Crystal record: W2Pt4NiSi5 (Pm)

This crystal was modelled from Mo2Pt4NiSi5 (Pm; itself made from MoPt2Si3 by substitution) by replacing Mo by W.

The geometry is from r2SCAN (VASP, 450 eV cutoff) under symmetry constraints. Values from PBEsol (VASP) and the machine-learned potential SevenNet-l3i5 follow a separate relaxation.

Computing times, on virtual CPUs of a shared Intel Xeon server
Method | k-points | One run
r2SCAN (VASP) | 5×9×3 | not given
r2SCAN (GPAW) | 5×9×3 | 3.6 min on 8 CPUs
PBEsol (VASP) | 5×9×3 | not given
LAK (VASP) | 5×9×3 | not given
SevenNet-l3i5 | n/a | under 1 s on 1 CPU
One run is the wall time to compute the 12-atom cell from scratch, at fixed geometry with those k-points, plus any analysis of its bands, orbitals and charges, which differs between methods.

The properties listed below are for a state with no moment on Ni. The density of states is a broadened average over interpolated bands, and can be 20% or more from the value at the Fermi level itself.

Property | r2SCAN | PBEsol | SevenNet-l3i5
Formation energy (eV/atom) | −0.401 | −0.454 | −0.438
Volume per atom (Å³) | 14.68 | 14.48 | 14.91
Bulk modulus (GPa) | n/a | n/a | 187
Density of states within 0.4 eV of E_F (states/eV per atom) | 0.41 | 0.44 | n/a

It has no band gap in r2SCAN, and the states at the Fermi level are mainly Ni d, W d and Pt d.

At 0 K, SevenNet-l3i5 finds it unstable, with imaginary vibration in a supercell of 48 atoms (down to 82i cm⁻¹).

The crystal is monoclinic, Pm (No. 6), with a = 5.488 Å, b = 3.427 Å, c = 9.372 Å, β = 91.8°. Its sites are Si 1b (0.186, 1/2, 0.440), 1a (0.333, 0, 0.123), 1b (0.672, 1/2, 0.571), 1b (0.681, 1/2, 0.217), 1a (0.874, 0, 0.863); Ni 1b (0.155, 1/2, 0.784); W 1a (0.005, 0, 0.597), 1a (0.511, 0, 0.391); Pt 1a (0.003, 0, 0.288), 1b (0.989, 1/2, 0.036), 1a (0.500, 0, 0.714), 1b (0.494, 1/2, 0.975).